Cs3RbAu2HCl (Pm)

This crystal was derived from Cs4Au2HCl (P2/m) by replacing 25% of the Cs by Rb in an ordered pattern.

The geometry is from HSE06 (our DFT code, 420 eV cutoff) under symmetry constraints. Single-point runs followed with MS2 (GPAW). Values from r2SCAN (our DFT code) and the machine-learned potential PET-OMat-S follow a separate relaxation.

Computing times, on virtual CPUs of a shared AMD EPYC server
Method | k-points | One run
HSE06 (our DFT code) | 3×6×3 | 2.4 min on 2 CPUs
r2SCAN (our DFT code) | 3×6×3 | 86 s on 1 CPU
MS2 (GPAW) | 3×6×3 | not given
LMBJ (VASP) | 3×6×3 | not given
HISS (our DFT code) | 2×3×2 | 98 s on 1 CPU
PET-OMat-S | n/a | under 1 s on 1 CPU
One run is the wall time to compute the 8-atom cell from scratch, at fixed geometry with those k-points, plus any analysis of its bands, orbitals and charges, which differs between methods. Semilocal runs correct the energies, forces and stresses of HISS (our DFT code) for a coarse k-mesh, and a single run's time leaves them out.

Property | Method and value
Band gap (eV) | HSE06 gives 2.93, r2SCAN gives 2.42, MS2 gives 2.43
Formation energy (eV/atom) | HSE06 gives −0.663, r2SCAN gives −0.754, PET-OMat-S gives −0.713
Volume per atom (Å³) | HSE06 gives 43.74, r2SCAN gives 41.94, PET-OMat-S gives 43.92
Bulk modulus (GPa) | PET-OMat-S gives 9
Shear modulus (GPa) | PET-OMat-S gives 5
Debye temperature from elasticity (K) | PET-OMat-S gives 101

In HSE06 the gap is nearly direct.

At 0 K, HSE06 finds no imaginary vibration at the zone centre, though PBEsol in our DFT code finds a vibration that is very soft or unstable. Its HSE06 energy of mixing from Cs4Au2HCl and Rb4Au2HCl in the P2/m structure is +5 meV/atom.

The crystal is monoclinic (Pm). Its primitive cell in POSCAR format:
Cs3RbAu2HCl
1.0
8.5304 0 0.03
0 4.9697 0
-2.8038 0 8.2443
H Cl Rb Cs Au
1 1 1 3 2
Direct
0.0071 0.5 0.5056
0.4949 0 0.5054
0.2372 0 0.724
0.7622 0 0.2721
0.2459 0.5 0.274
0.7546 0.5 0.729
0.0062 0 0.9963
0.4918 0.5 0.9936